Relaxed structures: NiFe

Films of NiFe with (100) faces were cut to different thicknesses. Each has the bulk's composition, and bare surfaces. Indices refer to the conventional cell of the ordered crystal (C2/m). On the cubic axes of the simpler crystal in which Fe and Ni aren't told apart, (100) is of the type {111}. The in-plane lattice was held at the bulk's, and all atoms relaxed.

The (100) surface of NiFe (C2/m), 4.1 Å film, spin-polarized, relaxed in PBE (VASP):
4
Lattice="2.5232 0 0 0 4.3888 0 0 0 15.0721" pbc="T T F"
Ni 1.262 2.207 6.523
Fe 0 0.014 6.595
Ni 1.262 0.715 8.55
Fe 0 2.907 8.477
